Crystal record: Rb2H2Se (C2/c)

This crystal was built from Rb2H2Te (C2/c) by replacing Te by Se.

How was it computed?
r2SCAN: meta-GGA DFT (our DFT code), gave the structure
HSE06: hybrid DFT (VASP), at the r2SCAN geometry
PBEsol: plane-wave DFT (our DFT code), relaxed for itself

Computing times, on virtual CPUs of a shared Intel Xeon server
Method | k-points | One run
r2SCAN (our DFT code) | 5×5×3 | 2.1 min on 1 CPU
PBEsol (our DFT code) | 5×5×3 | 68 s on 1 CPU
r2SCAN (our DFT code, second run) | 5×5×3 | 1.7 min on 1 CPU
HSE06 (VASP) | 3×3×2 | not given
DD-RSH-CAM (our DFT code) | 3×3×2 | 2.9 min on 1 CPU
HSE06+BSE (VASP) | 5×5×3 | not given
One run is the wall time to compute the 10-atom cell from scratch, at fixed geometry with those k-points, plus any analysis of its bands, orbitals and charges, which differs between methods. One run of DD-RSH-CAM (our DFT code) leaves out the run for its permittivity. The time of a method with +BSE in its name includes its semilocal bands and screening, but not the run whose gap it borrows.

Where are the atoms?
data_Rb2H2Se
_symmetry_space_group_name_H-M 'C2/c'
_symmetry_Int_Tables_number 15
_cell_length_a 10.002
_cell_length_b 5.697
_cell_length_c 9.787
_cell_angle_alpha 90
_cell_angle_beta 110.83
_cell_angle_gamma 90
loop_
_atom_site_label
_atom_site_fract_x
_atom_site_fract_y
_atom_site_fract_z
H1 0.2769 0.2013 0.5113
Rb1 0.1267 0.2325 0.1289
Se1 0 0.7274 0.25

What does the calculation predict?
Property | Method and value
Band gap (eV) | r2SCAN gives 3.56, HSE06 gives 4.07, PBEsol gives 3.06
Formation energy (eV/atom) | r2SCAN gives −0.768, PBEsol gives −0.646
Volume per atom (Å³) | r2SCAN gives 26.06, PBEsol gives 25.05
Mean static permittivity | r2SCAN gives 6.4
Bulk modulus (GPa) | PBEsol gives 16
Harmonic-mean electron mass (m_e) | r2SCAN gives 0.704, PBEsol gives 0.639

In r2SCAN the gap is indirect; the valence edge is mainly Se p; the conduction edge is mainly Rb s, H s and Rb d. The hybrid DD-RSH-CAM in our DFT code disagrees on the band gap, giving 5.34 eV. Excitons were added by the Bethe-Salpeter equation (HSE06+BSE, in VASP), on PBEsol bands moved rigidly to the gap of HSE06. In tests, such excitons' binding energies lay up to 35% above those of published calculations. The ions are held still. In a polar crystal their screening weakens the real binding, at times severalfold if it is well under 1 eV. The equation's k-mesh and limited bands can put its refractive index 5% off, or 10% near the absorption edge. HSE06's gap is often 1 to 3 eV too narrow in a wide-gap crystal, and about 1 eV in a thin film, which puts the excitons too low by as much, and an index up to 15% too high. In HSE06+BSE, the lowest direct exciton's binding energy is 0.92 eV, the lowest bright exciton's energy is 3.31 eV and the mean refractive index at 589 nm is 2.19. The binding energy counts from the smallest direct gap, and that exciton is dark or weak.

What is known of its stability?
At 0 K, r2SCAN finds no imaginary vibration at the zone centre, though PBEsol finds it unstable, with imaginary vibration at the zone centre (down to 117i cm⁻¹).